Relaxed structures: MgCdTe2

Films of MgCdTe2 with (11-20) faces were cut to different thicknesses. Each has the bulk's composition, and bare surfaces. The in-plane lattice was held at the bulk's, and all atoms relaxed.

The (11-20) surface of MgCdTe2 (P3m1), 4.6 Å film, relaxed in r2SCAN (VASP):
8
Lattice="7.5185 0 0 0 7.9746 0 0 0 15.288" pbc="T T F"
Te 2.658 4.01 6.234
Te 6.465 1.313 6.302
Mg 0.144 3.576 7.248
Cd 3.89 1.734 7.264
Cd 3.89 5.721 8.024
Mg 0.144 7.563 8.04
Te 6.465 5.3 8.986
Te 2.658 0.023 9.054

The (11-20) surface of MgCdTe2 (P3m1), 6.9 Å film, relaxed in r2SCAN (VASP):
12
Lattice="7.5185 0 0 0 7.9746 0 0 0 17.5759" pbc="T T F"
Te 2.762 4.166 6.283
Te 6.574 1.167 6.351
Mg 0.176 3.577 6.934
Cd 3.954 1.769 6.968
Te 2.674 0.017 8.788
Mg 7.33 0.028 8.788
Cd 3.559 5.226 8.788
Te 6.496 5.268 8.788
Cd 3.954 1.769 10.608
Mg 0.176 3.577 10.642
Te 6.574 1.167 11.225
Te 2.762 4.166 11.293

The (11-20) surface of MgCdTe2 (P3m1), 9.2 Å film, relaxed in r2SCAN (VASP):
16
Lattice="7.5185 0 0 0 7.9746 0 0 0 19.8639" pbc="T T F"
Te 2.772 4.118 6.226
Te 6.586 1.218 6.314
Cd 3.996 1.789 7.078
Mg 0.244 3.55 7.083
Cd 3.639 5.281 8.625
Mg 7.379 0.004 8.66
Te 2.697 0.013 8.836
Te 6.521 5.293 8.839
Te 6.521 1.306 11.024
Te 2.697 4.001 11.028
Cd 3.639 1.293 11.238
Mg 7.379 3.991 11.204
Cd 3.996 5.777 12.786
Mg 0.244 7.537 12.781
Te 6.586 5.206 13.549
Te 2.772 0.13 13.638
